Relaxed structures: RuGe

One point defect at a time was put into RuGe: Ru-on-Ge antisite; Ru vacancy; Ge-on-Ru antisite. The perfect cell has 32 atoms. Its lattice was held, and the atoms relaxed.

A neutral Ru-on-Ge antisite in RuGe (Pm-3m), 32-atom cell, spin-polarized, relaxed in r2SCAN (VASP):
{"group": "Fm-3m", "cell": {"a": 12.051}, "sites": [["Ge", "4a", 0, 0, 0], ["Ge", "8c", 0.25, 0.25, 0.25], ["Ge", "24d", 0, 0.25, 0.25], ["Ge", "24e", 0, 0, 0.2552], ["Ru", "4b", 0, 0, 0.5], ["Ru", "32f", 0.1251, 0.1251, 0.1251], ["Ru", "32f", 0.1256, 0.1256, 0.3744]]}

A neutral Ru-on-Ge antisite in RuGe (Pm-3m), 32-atom cell, spin-polarized, relaxed in PBEsol (VASP):
{"group": "Fm-3m", "cell": {"a": 12.008}, "sites": [["Ge", "4a", 0, 0, 0], ["Ge", "8c", 0.25, 0.25, 0.25], ["Ge", "24d", 0, 0.25, 0.25], ["Ge", "24e", 0, 0, 0.2548], ["Ru", "4b", 0, 0, 0.5], ["Ru", "32f", 0.1252, 0.1252, 0.1252], ["Ru", "32f", 0.1253, 0.1253, 0.3747]]}

A neutral Ru vacancy in RuGe (Pm-3m), 32-atom cell, relaxed in r2SCAN (VASP):
{"group": "Fm-3m", "cell": {"a": 12.051}, "sites": [["Ge", "32f", 0.1225, 0.1225, 0.1225], ["Ge", "32f", 0.1263, 0.1263, 0.3737], ["Ru", "4b", 0, 0, 0.5], ["Ru", "8c", 0.25, 0.25, 0.25], ["Ru", "24d", 0, 0.25, 0.25], ["Ru", "24e", 0, 0, 0.2502]]}

A neutral Ru vacancy in RuGe (Pm-3m), 32-atom cell, relaxed in PBEsol (VASP):
{"group": "Fm-3m", "cell": {"a": 12.008}, "sites": [["Ge", "32f", 0.1225, 0.1225, 0.1225], ["Ge", "32f", 0.1263, 0.1263, 0.3737], ["Ru", "4b", 0, 0, 0.5], ["Ru", "8c", 0.25, 0.25, 0.25], ["Ru", "24d", 0, 0.25, 0.25], ["Ru", "24e", 0, 0, 0.2505]]}

A neutral Ge-on-Ru antisite in RuGe (Pm-3m), 32-atom cell, relaxed in r2SCAN (VASP):
{"group": "Fm-3m", "cell": {"a": 12.051}, "sites": [["Ge", "4a", 0, 0, 0], ["Ge", "32f", 0.124, 0.124, 0.376], ["Ge", "32f", 0.1286, 0.1286, 0.1286], ["Ru", "4b", 0, 0, 0.5], ["Ru", "8c", 0.25, 0.25, 0.25], ["Ru", "24d", 0, 0.25, 0.25], ["Ru", "24e", 0, 0, 0.2508]]}

A neutral Ge-on-Ru antisite in RuGe (Pm-3m), 32-atom cell, relaxed in PBEsol (VASP):
{"group": "Fm-3m", "cell": {"a": 12.008}, "sites": [["Ge", "4a", 0, 0, 0], ["Ge", "32f", 0.1241, 0.1241, 0.3759], ["Ge", "32f", 0.1285, 0.1285, 0.1285], ["Ru", "4b", 0, 0, 0.5], ["Ru", "8c", 0.25, 0.25, 0.25], ["Ru", "24d", 0, 0.25, 0.25], ["Ru", "24e", 0, 0, 0.2506]]}
